Relaxed structures: In4YSc3N8

In In4YSc3N8, every Sc atom was replaced by B, As or Sb. Each began in the structure of In4YSc3N8, and the atoms and the lattice relaxed within its symmetry.

In4YSc3N8 (P3m1), relaxed in PBEsol (VASP):
{"group": "P3m1", "cell": {"a": 3.59, "c": 21.718}, "sites": [["In", "1b", "1/3", "2/3", 0.7601], ["In", "1c", "2/3", "1/3", 0.1185], ["In", "1c", "2/3", "1/3", 0.3642], ["In", "1c", "2/3", "1/3", 0.6312], ["N", "1b", "1/3", "2/3", 0.0907], ["N", "1b", "1/3", "2/3", 0.3364], ["N", "1b", "1/3", "2/3", 0.6016], ["N", "1b", "1/3", "2/3", 0.861], ["N", "1c", "2/3", "1/3", 0.2191], ["N", "1c", "2/3", "1/3", 0.4644], ["N", "1c", "2/3", "1/3", 0.7321], ["N", "1c", "2/3", "1/3", 0.9728], ["Sc", "1b", "1/3", "2/3", 0.2399], ["Sc", "1b", "1/3", "2/3", 0.994], ["Sc", "1c", "2/3", "1/3", 0.8784], ["Y", "1b", "1/3", "2/3", 0.4956]]}

In4YAs3N8 (P3m1), held on the lattice of In4YSc3N8, relaxed in PBEsol (VASP):
{"group": "P3m1", "cell": {"a": 3.59, "c": 21.714}, "sites": [["As", "1b", "1/3", "2/3", 0.2382], ["As", "1b", "1/3", "2/3", 0.9967], ["As", "1c", "2/3", "1/3", 0.8843], ["In", "1b", "1/3", "2/3", 0.7634], ["In", "1c", "2/3", "1/3", 0.1224], ["In", "1c", "2/3", "1/3", 0.3587], ["In", "1c", "2/3", "1/3", 0.6316], ["N", "1b", "1/3", "2/3", 0.0868], ["N", "1b", "1/3", "2/3", 0.3269], ["N", "1b", "1/3", "2/3", 0.5982], ["N", "1b", "1/3", "2/3", 0.8683], ["N", "1c", "2/3", "1/3", 0.2262], ["N", "1c", "2/3", "1/3", 0.4575], ["N", "1c", "2/3", "1/3", 0.7325], ["N", "1c", "2/3", "1/3", 0.9745], ["Y", "1b", "1/3", "2/3", 0.4939]]}
